Computed properties of Mg2Cd2Zn3HgTe8 (Cm)

Mg2Cd2Zn3HgTe8 was modelled from MgCdHg2Se4 (Pmm2; itself made from CdHgSe2 by substitution) by replacing Se by Te, then replacing 75% of the Hg by Zn in an ordered pattern.

How was it computed?
Structure relaxed by r2SCAN in the program VASP. Also run on that structure: the hybrid r2SCANh (VASP). Relaxed separately: PBE (VASP).

Computing times, on virtual CPUs of a shared server
Method | k-points | One run
r2SCAN (VASP) | 4×4×3 | not given
r2SCAN (GPAW) | 4×4×3 | 28 min on 8 CPUs
PBE (VASP) | 4×4×3 | not given
r2SCANh (VASP) | 2×2×2 | not given
One run is the wall time to compute the 16-atom cell from scratch, at fixed geometry with those k-points, plus any analysis of its bands, orbitals and charges, which differs between methods.

Spin-orbit coupling is left out of the properties listed below, though the crystal holds Hg and Te.

What does the calculation predict?
Property | r2SCAN | r2SCANh | PBE
Band gap (eV) | 1.37 | 1.88 | 0.82
Formation energy (eV/atom) | −0.627 | n/a | −0.514
Volume per atom (Å³) | 32.28 | n/a | 33.24
Harmonic-mean electron mass (m_e) | 0.120 | n/a | 0.079

In r2SCAN the gap is direct in this ordered cell; the valence edge is mainly Te p; the conduction edge is mainly Te s, Hg s and Zn s.

What is known of its stability?
At 0 K, the machine-learned potential PET-MAD-S 1.6 finds no imaginary vibration at the zone centre.

Where are the atoms?
The crystal is monoclinic (Cm). Its primitive cell in POSCAR format:
Mg2Cd2Zn3HgTe8
1.0
-6.3932 -4.496 -0.002
-6.3932 4.496 -0.002
-0.0029 0 -8.9844
Mg Te Cd Zn Hg
2 8 2 3 1
Direct
0.5029 0.9987 0.0041
0.9987 0.5029 0.0041
0.3652 0.8629 0.2458
0.8629 0.3652 0.2458
0.8825 0.8825 0.9992
0.3752 0.3752 0.0148
0.3618 0.8858 0.7534
0.8858 0.3618 0.7534
0.886 0.886 0.5001
0.3802 0.3802 0.4881
0.5012 0.9972 0.4948
0.9972 0.5012 0.4948
0.5003 0.5003 0.2494
0.9995 0.9995 0.2487
0.0007 0.0007 0.7505
0.4999 0.4999 0.753